Relaxed structures: Hf5Se7Te3

Shear strain was applied to Hf5Se7Te3 between [11-20] and [0001]. The strain is the decrease of the right angle between them, in hundredths of a radian. Only the atoms relaxed in the strained cells.

Hf5Se7Te3 (P3m1), +1.12% shear strain between [11-20] and [0001], relaxed in PBE+D3(BJ) (GPAW):
15
Lattice="1.8789 0.0105 3.2543 1.8789 0.0105 -3.2543 0.1755 31.2688 0" pbc="T T T"
Hf 1.91 6.464 -1.085
Hf 1.945 12.864 -1.085
Hf 1.985 18.856 -1.085
Hf 2.019 24.899 -1.085
Hf 2.062 30.894 -1.085
Te 0.038 4.569 0
Te 0.074 10.964 0
Se 0.113 17.273 0
Se 0.148 23.32 0
Se 0.191 29.358 0
Te 1.88 1.513 1.085
Se 1.902 7.998 1.085
Se 1.938 14.388 1.085
Se 1.977 20.424 1.085
Se 2.011 26.471 1.085

Hf5Se7Te3 (P3m1), +2.25% shear strain between [11-20] and [0001], relaxed in PBE+D3(BJ) (GPAW):
15
Lattice="1.8789 0.0211 3.2543 1.8789 0.0211 -3.2543 0.3525 31.2688 0" pbc="T T T"
Hf 1.938 6.472 -1.085
Hf 2.005 12.872 -1.086
Hf 2.089 18.867 -1.085
Hf 2.164 24.911 -1.084
Hf 2.256 30.908 -1.084
Te 0.074 4.567 0
Te 0.143 10.961 -0.001
Se 0.226 17.274 0
Se 0.3 23.321 0.001
Se 0.393 29.361 0
Te 1.888 1.527 1.085
Se 1.923 8.006 1.085
Se 1.99 14.396 1.084
Se 2.074 20.435 1.085
Se 2.148 26.483 1.086

Hf5Se7Te3 (P3m1), +3.38% shear strain between [11-20] and [0001], relaxed in PBE+D3(BJ) (GPAW):
15
Lattice="1.8789 0.0317 3.2543 1.8789 0.0317 -3.2543 0.5296 31.2688 0" pbc="T T T"
Hf 1.971 6.484 -1.086
Hf 2.064 12.882 -1.085
Hf 2.188 18.876 -1.084
Hf 2.312 24.921 -1.085
Hf 2.448 30.92 -1.085
Te 0.115 4.569 -0.001
Te 0.209 10.962 -0.001
Se 0.332 17.273 0
Se 0.455 23.322 -0.001
Se 0.592 29.363 -0.001
Te 1.896 1.539 1.085
Se 1.948 8.017 1.085
Se 2.041 14.405 1.086
Se 2.166 20.443 1.086
Se 2.289 26.492 1.085
